Relaxed structures: La2FeAlO6

Hydrostatic pressure was applied to La2FeAlO6. The atoms and the lattice relaxed at each pressure.

La2FeAlO6 (P4/mmm), at 4 GPa, spin-polarized, relaxed in PBEsol (VASP):
{"group": "P4/mmm", "cell": {"a": 3.754, "c": 7.562}, "sites": [["Al", "1b", 0, 0, 0.5], ["Fe", "1a", 0, 0, 0], ["La", "2h", 0.5, 0.5, 0.249], ["O", "2e", 0, 0.5, 0.5], ["O", "2f", 0, 0.5, 0], ["O", "2g", 0, 0, 0.2535]]}

La2FeAlO6 (P4/mmm), at 8 GPa, spin-polarized, relaxed in PBEsol (VASP):
{"group": "P4/mmm", "cell": {"a": 3.734, "c": 7.513}, "sites": [["Al", "1b", 0, 0, 0.5], ["Fe", "1a", 0, 0, 0], ["La", "2h", 0.5, 0.5, 0.2489], ["O", "2e", 0, 0.5, 0.5], ["O", "2f", 0, 0.5, 0], ["O", "2g", 0, 0, 0.2533]]}
